Relaxed structures: MnGe

Hydrostatic pressure was applied to MnGe. The atoms and the lattice relaxed at each pressure.

MnGe (P213), at 5 GPa, spin-polarized, relaxed in r2SCAN:
{"group": "P2_13", "cell": {"a": 4.717}, "sites": [["Ge", "4a", 0.157, 0.843, 0.343], ["Mn", "4a", 0.138, 0.638, 0.862]]}

MnGe (P213), at 5 GPa, spin-polarized, relaxed in PBEsol:
{"group": "P2_13", "cell": {"a": 4.598}, "sites": [["Ge", "4a", 0.1567, 0.8433, 0.3433], ["Mn", "4a", 0.1365, 0.6365, 0.8635]]}

MnGe (P213), at 10 GPa, spin-polarized, relaxed in r2SCAN:
{"group": "P2_13", "cell": {"a": 4.661}, "sites": [["Ge", "4a", 0.1566, 0.8434, 0.3434], ["Mn", "4a", 0.1384, 0.6384, 0.8616]]}

MnGe (P213), at 10 GPa, spin-polarized, relaxed in PBEsol:
{"group": "P2_13", "cell": {"a": 4.563}, "sites": [["Ge", "4a", 0.1565, 0.8435, 0.3435], ["Mn", "4a", 0.1371, 0.6371, 0.8629]]}

MnGe (P213), at 15 GPa, spin-polarized, relaxed in r2SCAN:
{"group": "P2_13", "cell": {"a": 4.619}, "sites": [["Ge", "4a", 0.1564, 0.8436, 0.3436], ["Mn", "4a", 0.1389, 0.6389, 0.8611]]}

MnGe (P213), at 15 GPa, spin-polarized, relaxed in PBEsol:
{"group": "P2_13", "cell": {"a": 4.533}, "sites": [["Ge", "4a", 0.1563, 0.8437, 0.3437], ["Mn", "4a", 0.1377, 0.6377, 0.8623]]}

MnGe (P213), at 15 GPa, spin-polarized, relaxed in HSE06 (doubtful):
{"group": "P2_13", "cell": {"a": 4.754}, "sites": [["Ge", "4a", 0.1567, 0.8433, 0.3433], ["Mn", "4a", 0.1419, 0.6419, 0.8581]]}
